Relaxed structures: FeCoB2

Films of FeCoB2 with (100) faces were cut to different thicknesses. Each has the bulk's composition, and bare surfaces. The in-plane lattice was held at the bulk's, and all atoms relaxed.

The (100) surface of FeCoB2 (I-4m2), 4.4 Å film, spin-polarized, relaxed in PBEsol:
24
Lattice="2.9087 0 0 0 14.5611 0 0 0 15.9087" pbc="T T F"
B 1.454 12.308 6.522
B 0 1.277 6.57
B 1.454 2.318 6.558
Fe 1.454 4.4 6.574
B 0 5.952 6.559
Fe 1.454 10.226 6.614
Co 0 13.798 6.593
Co 0 7.991 6.677
Co 1.454 0.814 7.954
Fe 0 2.819 7.954
B 0 4.85 7.954
Co 1.454 6.435 7.954
B 1.454 8.522 7.954
B 0 9.659 7.954
Fe 0 11.727 7.954
B 1.454 13.366 7.954
Co 0 7.991 9.232
B 0 1.277 9.338
Fe 1.454 4.4 9.334
B 0 5.952 9.349
Fe 1.454 10.226 9.295
Co 0 13.798 9.316
B 1.454 2.318 9.35
B 1.454 12.308 9.387

The (100) surface of FeCoB2 (I-4m2), 5.8 Å film, spin-polarized, relaxed in PBEsol:
32
Lattice="2.9087 0 0 0 14.5611 0 0 0 17.363" pbc="T T F"
B 1.454 12.301 6.524
Fe 1.454 4.391 6.615
B 0 5.976 6.552
Co 0 7.985 6.566
Fe 1.454 10.223 6.57
Co 0 13.805 6.627
B 0 1.279 6.672
B 1.454 2.327 6.654
B 1.454 8.51 7.823
B 0 9.605 7.844
Co 1.454 6.461 7.928
Fe 0 11.716 7.916
B 1.454 13.334 7.944
Co 1.454 0.808 7.993
Fe 0 2.842 8.02
B 0 4.926 7.956
Fe 1.454 10.122 9.343
Fe 1.454 4.436 9.447
B 0 6.053 9.419
Co 0 8.088 9.37
B 1.454 12.206 9.407
Co 0 13.742 9.435
B 0 1.229 9.54
B 1.454 2.324 9.519
Co 1.454 6.524 10.736
B 1.454 8.56 10.691
B 0 9.607 10.709
Fe 0 11.672 10.748
Co 1.454 0.705 10.797
Fe 0 2.943 10.793
B 0 5.021 10.839
B 1.454 13.257 10.811

The (100) surface of FeCoB2 (I-4m2), 7.3 Å film, spin-polarized, relaxed in PBEsol:
40
Lattice="2.9087 0 0 0 14.5611 0 0 0 18.8173" pbc="T T F"
B 1.454 12.273 6.537
B 0 1.278 6.595
B 1.454 2.327 6.577
Fe 1.454 4.406 6.585
B 0 5.997 6.563
Co 0 8.013 6.64
Fe 1.454 10.205 6.641
Co 0 13.781 6.608
Co 1.454 0.81 7.931
B 0 4.909 7.944
Co 1.454 6.456 7.929
B 1.454 8.505 7.917
B 0 9.611 7.938
B 1.454 13.343 7.932
Fe 0 2.835 7.955
Fe 0 11.714 7.955
B 0 1.265 9.409
B 1.454 2.318 9.409
Fe 1.454 4.439 9.409
B 0 6 9.409
Co 0 8.069 9.409
Fe 1.454 10.143 9.409
B 1.454 12.288 9.409
Co 0 13.779 9.409
Co 1.454 0.81 10.886
Fe 0 2.835 10.862
B 0 4.909 10.873
Co 1.454 6.456 10.888
B 1.454 8.505 10.901
B 0 9.611 10.88
Fe 0 11.714 10.862
B 1.454 13.343 10.885
B 0 1.278 12.223
B 1.454 2.327 12.241
Fe 1.454 4.406 12.233
Co 0 8.013 12.178
Fe 1.454 10.205 12.176
Co 0 13.781 12.209
B 0 5.997 12.254
B 1.454 12.273 12.28
